Relaxed structures: SnSiGe2

In SnSiGe2, one Si atom in 6 (site 1 of 3) was replaced by Ga, In or Bi. All runs used one cell of 24 atoms, in which the atoms and the lattice relaxed.

SnSiGe2 (Pm), relaxed in PBE (GPAW):
{"group": "Pm", "cell": {"a": 7.252, "b": 4.167, "c": 10.189, "beta": 90.15}, "sites": [["Ge", "1a", 0.0216, 0, 0.2318], ["Ge", "1a", 0.312, 0, 0.583], ["Ge", "1a", 0.685, 0, 0.9281], ["Ge", "1b", 0.1544, 0.5, 0.9061], ["Ge", "1b", 0.4789, 0.5, 0.2693], ["Ge", "1b", 0.8526, 0.5, 0.5831], ["Si", "1a", 0.009, 0, 0.9914], ["Si", "1a", 0.3238, 0, 0.3409], ["Si", "1b", 0.1645, 0.5, 0.6659], ["Sn", "1a", 0.6651, 0, 0.6673], ["Sn", "1b", 0.4942, 0.5, 0.0088], ["Sn", "1b", 0.839, 0.5, 0.3243]]}

Ga substituting for Si (site 1 of 3) in SnSiGe2 (Pm), 1 in 6, relaxed in PBE (GPAW):
24
Lattice="0 -8.305 0 7.2659 -4.1525 0.0192 0.0271 4.1525 10.2536" pbc="T T T"
Sn 3.713 -10.362 0.087
Sn 3.713 -6.248 0.087
Ge 7.118 -8.305 2.381
Ge 7.091 -4.153 2.422
Ge 3.794 -6.227 2.751
Ge 3.794 -2.078 2.751
Sn 1.181 -6.239 3.356
Sn 1.181 -2.066 3.356
Si 4.926 -8.305 3.506
Si 4.916 -4.153 3.52
Ge 5.014 -8.305 5.985
Ge 1.083 -6.21 5.99
Ge 4.998 -4.153 5.959
Ge 1.083 -2.095 5.99
Si 6.071 -6.21 6.839
Si 6.071 -2.095 6.839
Sn 2.479 -4.153 6.905
Sn 2.454 0 6.868
Ge 6.185 -6.209 9.274
Ge 6.185 -2.096 9.274
Ge 2.319 -4.153 9.534
Ge 2.318 0 9.529
Si 7.203 -4.153 10.166
Ga 7.185 0 10.194

In substituting for Si (site 1 of 3) in SnSiGe2 (Pm), 1 in 6, relaxed in PBE (GPAW):
24
Lattice="0 -8.4008 0 7.2697 -4.2004 0.0046 0.0065 4.2004 10.3331" pbc="T T T"
Sn 3.716 -10.504 0.093
Sn 3.716 -6.298 0.093
Ge 7.117 -8.401 2.386
Ge 7.106 -4.2 2.559
Ge 3.789 -6.301 2.768
Ge 3.789 -2.1 2.768
Sn 1.173 -6.287 3.408
Sn 1.173 -2.114 3.408
Si 4.919 -8.401 3.519
Si 4.889 -4.2 3.543
Ge 4.999 -8.401 6.013
Ge 4.971 -4.2 5.97
Ge 1.081 -6.278 6.054
Ge 1.081 -2.123 6.054
Si 6.049 -6.268 6.847
Si 6.049 -2.133 6.847
Sn 2.464 -4.2 6.944
Sn 2.432 0 6.902
Ge 6.136 -6.197 9.28
Ge 6.136 -2.204 9.28
Ge 2.418 -4.2 9.567
Ge 2.308 0 9.578
Si 7.193 -4.2 10.232
In 7.158 0 10.282

Bi substituting for Si (site 1 of 3) in SnSiGe2 (Pm), 1 in 6, relaxed in PBE (GPAW):
24
Lattice="0 -8.491 0 7.3485 -4.2455 -0.0029 -0.0041 4.2455 10.3283" pbc="T T T"
Sn 3.715 -6.332 0.122
Sn 3.715 -2.159 0.122
Ge 7.177 -8.491 2.39
Ge 7.211 -4.246 2.68
Ge 3.836 -6.375 2.798
Ge 3.836 -2.116 2.798
Sn 1.199 -6.314 3.402
Sn 1.199 -2.177 3.402
Si 4.972 -8.491 3.516
Si 4.926 -4.246 3.525
Ge 5.047 -8.491 6.014
Ge 5.034 -4.246 5.971
Ge 1.086 -6.358 6.063
Ge 1.086 -2.133 6.063
Si 6.118 -6.343 6.801
Si 6.118 -2.148 6.801
Sn 2.476 -4.246 6.873
Sn 2.453 0 6.861
Ge 6.094 -6.16 9.249
Ge 6.094 -2.331 9.249
Ge 2.555 -4.246 9.521
Ge 2.314 0 9.542
Si 7.295 -4.246 10.235
Bi 7.27 0 10.229
